Relaxed structures: Cs2AuAsCl6

In Cs2AuAsCl6, every Cl atom was replaced by F, Br or I. Each began in the structure of Cs2AuAsCl6, and the atoms and the lattice relaxed within its symmetry.

Cs2AuAsCl6 (Fm-3m), unstable to distortion according to a learned potential, relaxed in PBEsol (GPAW):
{"group": "Fm-3m", "cell": {"a": 10.293}, "sites": [["As", "4a", 0, 0, 0], ["Au", "4b", 0, 0, 0.5], ["Cl", "24e", 0, 0, 0.2434], ["Cs", "8c", 0.25, 0.25, 0.25]]}

Cs2AuAsF6 (Fm-3m), unstable to distortion according to a learned potential, relaxed in PBEsol (GPAW):
{"group": "Fm-3m", "cell": {"a": 9.043}, "sites": [["As", "4a", 0, 0, 0], ["Au", "4b", 0, 0, 0.5], ["Cs", "8c", 0.25, 0.25, 0.25], ["F", "24e", 0, 0, 0.2261]]}

Cs2AuAsBr6 (Fm-3m), unstable to distortion according to a learned potential, relaxed in PBEsol (GPAW):
{"group": "Fm-3m", "cell": {"a": 10.8}, "sites": [["As", "4a", 0, 0, 0], ["Au", "4b", 0, 0, 0.5], ["Br", "24e", 0, 0, 0.2462], ["Cs", "8c", 0.25, 0.25, 0.25]]}

Cs2AuAsI6 (Fm-3m), relaxed in PBEsol (GPAW):
{"group": "Fm-3m", "cell": {"a": 11.522}, "sites": [["As", "4a", 0, 0, 0], ["Au", "4b", 0, 0, 0.5], ["Cs", "8c", 0.25, 0.25, 0.25], ["I", "24e", 0, 0, 0.2487]]}

Cs2AuAsBr6 (Fm-3m), held on the lattice of Cs2AuAsCl6, relaxed in PBEsol (GPAW):
{"group": "Fm-3m", "cell": {"a": 10.288}, "sites": [["As", "4a", 0, 0, 0], ["Au", "4b", 0, 0, 0.5], ["Br", "24e", 0, 0, 0.2469], ["Cs", "8c", 0.25, 0.25, 0.25]]}
